Computed properties of ZrSiC2 (P3m1)

This crystal was derived from TiSiC2 (P3m1; itself made from SiC by substitution) by replacing Ti by Zr.

Structure relaxed by PBE in the program VASP. Also run on that structure: the hybrid HSE06 (Quantum ESPRESSO). Relaxed separately: the machine-learned potential PET-OMAD-S.

Computing times, on virtual CPUs of a shared server
Method | k-points | One run
PBE (VASP) | 9×9×2 | not given
r2SCAN (Quantum ESPRESSO) | 9×9×2 | 3.3 min on 2 CPUs
HSE06 (Quantum ESPRESSO) | 5×5×1 | 3.4 min on 4 CPUs
PET-OMAD-S | n/a | under 1 s on 1 CPU
One run is the wall time to compute the 8-atom cell from scratch, at fixed geometry with those k-points, plus any analysis of its bands, orbitals and charges, which differs between methods.

The HSE06 k-mesh misses a band edge, which was reached by a step of 0.17 eV along the PBE bands. The formation energy's elemental references include diamond-cubic C. In PBE, the valence edge lies off the points of symmetry and was only roughly located, which at times puts the hole mass 10% or more off.

{"space_group": "P3m1 (No. 156)", "abc_angstrom": [3.342, 3.342, 11.134], "angles": [90, 90, 120], "sites": [["C", "1a", 0, 0, 0.7809], ["C", "1c", 0.6667, 0.3333, 0.2212], ["C", "1b", 0.3333, 0.6667, 0.5029], ["C", "1b", 0.3333, 0.6667, 0.9995], ["Si", "1a", 0, 0, 0.9479], ["Si", "1b", 0.3333, 0.6667, 0.1728], ["Zr", "1c", 0.6667, 0.3333, 0.425], ["Zr", "1b", 0.3333, 0.6667, 0.7019]]}

Zr has 4 C at 2.12 to 2.27 Å; Si has 4 C at 1.86 to 2.01 Å.

Property | PBE | HSE06 | PET-OMAD-S
Band gap (eV) | 0.78 | 1.33 | n/a
Formation energy (eV/atom) | −0.073 | n/a | −0.035
Volume per atom (Å³) | 13.46 | n/a | 13.21
Bulk modulus (GPa) | 158 | n/a | 162
Harmonic-mean hole mass (m_e) | 0.64 | n/a | n/a

In PBE the gap is nearly direct; the valence edge is mainly C p; the conduction edge is mainly Zr d.

At 0 K, PBE finds no imaginary vibration at the zone centre.